Relaxed structures: Lu2NBi

Hydrostatic pressure was applied to Lu2NBi. The atoms and the lattice relaxed at each pressure.

Lu2NBi (P4/nmm), relaxed in SOGGA (VASP):
{"group": "P4/nmm", "origin": 2, "cell": {"a": 4.4, "c": 8.684}, "sites": [["Bi", "2c", 0.25, 0.25, 0.3152], ["Lu", "2a", 0.25, 0.75, 0], ["Lu", "2c", 0.25, 0.25, 0.6809], ["N", "2c", 0.25, 0.25, 0.9279]]}

Lu2NBi (P4/nmm), relaxed in HISS (our DFT code):
{"group": "P4/nmm", "origin": 2, "cell": {"a": 4.441, "c": 8.887}, "sites": [["Bi", "2c", 0.25, 0.25, 0.3168], ["Lu", "2a", 0.25, 0.75, 0], ["Lu", "2c", 0.25, 0.25, 0.6821], ["N", "2c", 0.25, 0.25, 0.9263]]}

Lu2NBi (P4/nmm), at 2 GPa, relaxed in r2SCAN (our DFT code):
{"group": "P4/nmm", "origin": 2, "cell": {"a": 4.405, "c": 8.771}, "sites": [["Bi", "2c", 0.25, 0.25, 0.3173], ["Lu", "2a", 0.25, 0.75, 0], ["Lu", "2c", 0.25, 0.25, 0.6809], ["N", "2c", 0.25, 0.25, 0.9263]]}

Lu2NBi (P4/nmm), at 2 GPa, relaxed in PBEsol (our DFT code):
{"group": "P4/nmm", "origin": 2, "cell": {"a": 4.375, "c": 8.641}, "sites": [["Bi", "2c", 0.25, 0.25, 0.316], ["Lu", "2a", 0.25, 0.75, 0], ["Lu", "2c", 0.25, 0.25, 0.68], ["N", "2c", 0.25, 0.25, 0.9272]]}

Lu2NBi (P4/nmm), at 2 GPa, relaxed in SOGGA (VASP):
{"group": "P4/nmm", "origin": 2, "cell": {"a": 4.371, "c": 8.597}, "sites": [["Bi", "2c", 0.25, 0.25, 0.3142], ["Lu", "2a", 0.25, 0.75, 0], ["Lu", "2c", 0.25, 0.25, 0.6783], ["N", "2c", 0.25, 0.25, 0.927]]}

Lu2NBi (P4/nmm), at 2 GPa, relaxed in HSE06 (our DFT code):
{"group": "P4/nmm", "origin": 2, "cell": {"a": 4.427, "c": 8.791}, "sites": [["Bi", "2c", 0.25, 0.25, 0.3156], ["Lu", "2a", 0.25, 0.75, 0], ["Lu", "2c", 0.25, 0.25, 0.6798], ["N", "2c", 0.25, 0.25, 0.9261]]}

Lu2NBi (P4/nmm), at 2 GPa, relaxed in HISS (our DFT code):
{"group": "P4/nmm", "origin": 2, "cell": {"a": 4.417, "c": 8.795}, "sites": [["Bi", "2c", 0.25, 0.25, 0.3159], ["Lu", "2a", 0.25, 0.75, 0], ["Lu", "2c", 0.25, 0.25, 0.6799], ["N", "2c", 0.25, 0.25, 0.9257]]}

Lu2NBi (P4/nmm), at 4 GPa, relaxed in r2SCAN (our DFT code):
{"group": "P4/nmm", "origin": 2, "cell": {"a": 4.38, "c": 8.683}, "sites": [["Bi", "2c", 0.25, 0.25, 0.3164], ["Lu", "2a", 0.25, 0.75, 0], ["Lu", "2c", 0.25, 0.25, 0.6787], ["N", "2c", 0.25, 0.25, 0.9257]]}

Lu2NBi (P4/nmm), at 4 GPa, relaxed in PBEsol (our DFT code):
{"group": "P4/nmm", "origin": 2, "cell": {"a": 4.349, "c": 8.561}, "sites": [["Bi", "2c", 0.25, 0.25, 0.315], ["Lu", "2a", 0.25, 0.75, 0], ["Lu", "2c", 0.25, 0.25, 0.6778], ["N", "2c", 0.25, 0.25, 0.9265]]}

Lu2NBi (P4/nmm), at 4 GPa, relaxed in SOGGA (VASP):
{"group": "P4/nmm", "origin": 2, "cell": {"a": 4.346, "c": 8.519}, "sites": [["Bi", "2c", 0.25, 0.25, 0.3131], ["Lu", "2a", 0.25, 0.75, 0], ["Lu", "2c", 0.25, 0.25, 0.6762], ["N", "2c", 0.25, 0.25, 0.9264]]}

Lu2NBi (P4/nmm), at 4 GPa, relaxed in HISS (our DFT code):
{"group": "P4/nmm", "origin": 2, "cell": {"a": 4.392, "c": 8.714}, "sites": [["Bi", "2c", 0.25, 0.25, 0.315], ["Lu", "2a", 0.25, 0.75, 0], ["Lu", "2c", 0.25, 0.25, 0.6779], ["N", "2c", 0.25, 0.25, 0.9251]]}

Lu2NBi (P4/nmm), at 8 GPa, relaxed in r2SCAN (our DFT code):
{"group": "P4/nmm", "origin": 2, "cell": {"a": 4.334, "c": 8.542}, "sites": [["Bi", "2c", 0.25, 0.25, 0.3147], ["Lu", "2a", 0.25, 0.75, 0], ["Lu", "2c", 0.25, 0.25, 0.6751], ["N", "2c", 0.25, 0.25, 0.9245]]}

Lu2NBi (P4/nmm), at 8 GPa, relaxed in PBEsol (our DFT code):
{"group": "P4/nmm", "origin": 2, "cell": {"a": 4.303, "c": 8.425}, "sites": [["Bi", "2c", 0.25, 0.25, 0.313], ["Lu", "2a", 0.25, 0.75, 0], ["Lu", "2c", 0.25, 0.25, 0.6741], ["N", "2c", 0.25, 0.25, 0.9252]]}

Lu2NBi (P4/nmm), at 8 GPa, relaxed in SOGGA (VASP):
{"group": "P4/nmm", "origin": 2, "cell": {"a": 4.299, "c": 8.39}, "sites": [["Bi", "2c", 0.25, 0.25, 0.3112], ["Lu", "2a", 0.25, 0.75, 0], ["Lu", "2c", 0.25, 0.25, 0.6727], ["N", "2c", 0.25, 0.25, 0.925]]}

Lu2NBi (P4/nmm), at 8 GPa, relaxed in r2SCAN+SOC (our DFT code):
{"group": "P4/nmm", "origin": 2, "cell": {"a": 4.323, "c": 8.543}, "sites": [["Bi", "2c", 0.25, 0.25, 0.3156], ["Lu", "2a", 0.25, 0.75, 0], ["Lu", "2c", 0.25, 0.25, 0.6751], ["N", "2c", 0.25, 0.25, 0.9241]]}

Lu2NBi (P4/nmm), at 8 GPa, relaxed in HISS (our DFT code):
{"group": "P4/nmm", "origin": 2, "cell": {"a": 4.347, "c": 8.576}, "sites": [["Bi", "2c", 0.25, 0.25, 0.3134], ["Lu", "2a", 0.25, 0.75, 0], ["Lu", "2c", 0.25, 0.25, 0.6742], ["N", "2c", 0.25, 0.25, 0.9239]]}
